Relaxed structures: SiO2

In SiO2, every Si atom was replaced by Ge or Sn. Each began in the structure of SiO2, and the atoms and the lattice relaxed within its symmetry.

GeO2 (P41212), relaxed in WC (GPAW):
{"group": "P4_12_12", "cell": {"a": 4.979, "c": 7.236}, "sites": [["Ge", "4a", 0.1747, 0.8253, 0.25], ["O", "8b", 0.1729, 0.225, 0.7903]]}
